Relaxed structures: TiAl

One point defect at a time was put into TiAl: Al vacancy; Ti-on-Al antisite; Ti vacancy. The perfect cell has 36 atoms. Its lattice was held, and the atoms relaxed.

TiAl (I41/amd), relaxed in r2SCAN (VASP):
{"group": "I4_1/amd", "origin": 2, "cell": {"a": 3.842, "c": 8.791}, "sites": [["Al", "4b", 0, 0.25, 0.375], ["Ti", "4a", 0, 0.25, 0.875]]}

A neutral Al vacancy in TiAl (I41/amd), 36-atom cell, relaxed in r2SCAN (VASP):
{"group": "I-4m2", "cell": {"a": 11.525, "c": 8.791}, "sites": [["Al", "2d", 0, 0.5, 0.75], ["Al", "8g", 0.169, 0.169, 0.5], ["Al", "8h", 0.1674, 0.3326, 0.25], ["Al", "8i", 0, 0.1691, 0.7446], ["Al", "8i", 0, 0.3323, 0.0026], ["Ti", "2b", 0, 0, 0.5], ["Ti", "2c", 0, 0.5, 0.25], ["Ti", "8g", 0.1631, 0.1631, 0], ["Ti", "8h", 0.1667, 0.3333, 0.75], ["Ti", "8i", 0, 0.1642, 0.2516], ["Ti", "8i", 0, 0.3335, 0.4989]]}

A neutral Al vacancy in TiAl (I41/amd), 36-atom cell, relaxed in PBEsol (VASP):
{"group": "I-4m2", "cell": {"a": 11.465, "c": 8.736}, "sites": [["Al", "2d", 0, 0.5, 0.75], ["Al", "8g", 0.1695, 0.1695, 0.5], ["Al", "8h", 0.1674, 0.3326, 0.25], ["Al", "8i", 0, 0.1689, 0.7452], ["Al", "8i", 0, 0.3326, 0.0021], ["Ti", "2b", 0, 0, 0.5], ["Ti", "2c", 0, 0.5, 0.25], ["Ti", "8g", 0.1622, 0.1622, 0], ["Ti", "8h", 0.1667, 0.3333, 0.75], ["Ti", "8i", 0, 0.1645, 0.2514], ["Ti", "8i", 0, 0.3333, 0.4988]]}

A neutral Ti-on-Al antisite in TiAl (I41/amd), 36-atom cell, relaxed in r2SCAN (VASP):
{"group": "I-4m2", "cell": {"a": 11.525, "c": 8.791}, "sites": [["Al", "2d", 0, 0.5, 0.75], ["Al", "8g", 0.1661, 0.1661, 0.5], ["Al", "8h", 0.1659, 0.3341, 0.25], ["Al", "8i", 0, 0.1672, 0.7518], ["Al", "8i", 0, 0.3335, 0.9983], ["Ti", "2a", 0, 0, 0], ["Ti", "2b", 0, 0, 0.5], ["Ti", "2c", 0, 0.5, 0.25], ["Ti", "8g", 0.168, 0.168, 0], ["Ti", "8h", 0.1669, 0.3331, 0.75], ["Ti", "8i", 0, 0.1681, 0.2489], ["Ti", "8i", 0, 0.3328, 0.5013]]}

A neutral Ti-on-Al antisite in TiAl (I41/amd), 36-atom cell, relaxed in PBEsol (VASP):
{"group": "I-4m2", "cell": {"a": 11.465, "c": 8.736}, "sites": [["Al", "2d", 0, 0.5, 0.75], ["Al", "8g", 0.1663, 0.1663, 0.5], ["Al", "8h", 0.166, 0.334, 0.25], ["Al", "8i", 0, 0.1672, 0.752], ["Al", "8i", 0, 0.3338, 0.9985], ["Ti", "2a", 0, 0, 0], ["Ti", "2b", 0, 0, 0.5], ["Ti", "2c", 0, 0.5, 0.25], ["Ti", "8g", 0.1674, 0.1674, 0], ["Ti", "8h", 0.1669, 0.3331, 0.75], ["Ti", "8i", 0, 0.1679, 0.249], ["Ti", "8i", 0, 0.3327, 0.5012]]}

A neutral Ti vacancy in TiAl (I41/amd), 36-atom cell, relaxed in r2SCAN (VASP):
{"group": "I-4m2", "cell": {"a": 11.525, "c": 8.791}, "sites": [["Al", "2a", 0, 0, 0], ["Al", "2c", 0, 0.5, 0.25], ["Al", "8g", 0.1575, 0.8425, 0.5], ["Al", "8h", 0.1656, 0.3344, 0.75], ["Al", "8i", 0, 0.1676, 0.2445], ["Al", "8i", 0, 0.3339, 0.0035], ["Ti", "2d", 0, 0.5, 0.75], ["Ti", "8g", 0.1688, 0.1688, 0], ["Ti", "8h", 0.1677, 0.3323, 0.25], ["Ti", "8i", 0, 0.1705, 0.755], ["Ti", "8i", 0, 0.3338, 0.4998]]}

A neutral Ti vacancy in TiAl (I41/amd), 36-atom cell, relaxed in PBEsol (VASP):
{"group": "I-4m2", "cell": {"a": 11.465, "c": 8.736}, "sites": [["Al", "2a", 0, 0, 0], ["Al", "2c", 0, 0.5, 0.25], ["Al", "8g", 0.1562, 0.1562, 0.5], ["Al", "8h", 0.1657, 0.3343, 0.75], ["Al", "8i", 0, 0.1671, 0.2446], ["Al", "8i", 0, 0.3341, 0.0036], ["Ti", "2d", 0, 0.5, 0.75], ["Ti", "8g", 0.169, 0.169, 0], ["Ti", "8h", 0.1677, 0.3323, 0.25], ["Ti", "8i", 0, 0.171, 0.7566], ["Ti", "8i", 0, 0.3338, 0.4998]]}
